Computed properties of Tl4O4ClFI2 (Fmm2)

Tl4O4ClFI2 was modelled from Tl2O2ClBr (Pmm2) by replacing Br by I, then replacing 50% of the Cl by F in an ordered pattern.

Method
Our DFT code relaxed the cell in r2SCAN+D3(BJ), with our DFT code's soft PAW datasets, plane waves to 500 eV, Gaussian smearing of 0.1 eV. A copy was also relaxed with rVV10 (our DFT code) and the hybrid HSE06+D3(BJ) (our DFT code).

Computing times, on virtual CPUs of a shared AMD EPYC server
Method | k-points | One run
r2SCAN+D3(BJ) (our DFT code) | 6×6×6 | 2.6 min on 1 CPU
rVV10 (our DFT code) | 6×6×6 | 1.9 min on 1 CPU
r2SCAN+rVV10 (our DFT code) | 6×6×6 | 1.8 min on 1 CPU
HSE06+D3(BJ) (our DFT code) | 6×6×6 | 1.9 min on 8 CPUs
One run is the wall time to compute the 12-atom cell from scratch, at fixed geometry with those k-points, plus any analysis of its bands, orbitals and charges, which differs between methods.

The formation energy's elemental references include the I2 molecule. HSE06+D3(BJ) (our DFT code): In tests on layered crystals, this functional made a layer's own lattice about 1% too small, and put the layers about 3% too close. The density of states is a broadened average over interpolated bands, and can be 20% or more from the value at the Fermi level itself.

Structure
data_Tl4O4ClFI2
_symmetry_space_group_name_H-M 'Fmm2'
_symmetry_Int_Tables_number 42
_cell_length_a 7.566
_cell_length_b 8.368
_cell_length_c 17.203
_cell_angle_alpha 90
_cell_angle_beta 90
_cell_angle_gamma 90
loop_
_atom_site_label
_atom_site_fract_x
_atom_site_fract_y
_atom_site_fract_z
O1 0.25 0.25 0.2143
O2 0 0 0.1741
O3 0 0 0.6714
F1 0 0 0.8322
Cl1 0 0 0.3584
I1 0.25 0.25 0.0021
Tl1 0.2566 0 0.2543
Tl2 0 0.2475 0.1302

Stability
At 0 K, r2SCAN+D3(BJ) finds no imaginary vibration at the zone centre. Its r2SCAN+D3(BJ) energy of mixing from Tl2O2ClI and Tl2O2FI in the Pmm2 structure is +7 meV/atom.

Properties
Formation energy (eV/atom): r2SCAN+D3(BJ) gives −0.867, rVV10 gives −0.838, HSE06+D3(BJ) gives −0.757
Volume per atom (Å³): r2SCAN+D3(BJ) gives 22.69, rVV10 gives 23.25, HSE06+D3(BJ) gives 21.69
Bulk modulus (GPa): rVV10 gives 30
Density of states within 0.4 eV of E_F (states/eV per atom): r2SCAN+D3(BJ) gives 0.11, rVV10 gives 0.19

It has no band gap in r2SCAN+D3(BJ), and the states at the Fermi level are mainly I p. VdW-DF2 in the program VASP disagrees on the volume per atom, giving 25.27 Å³.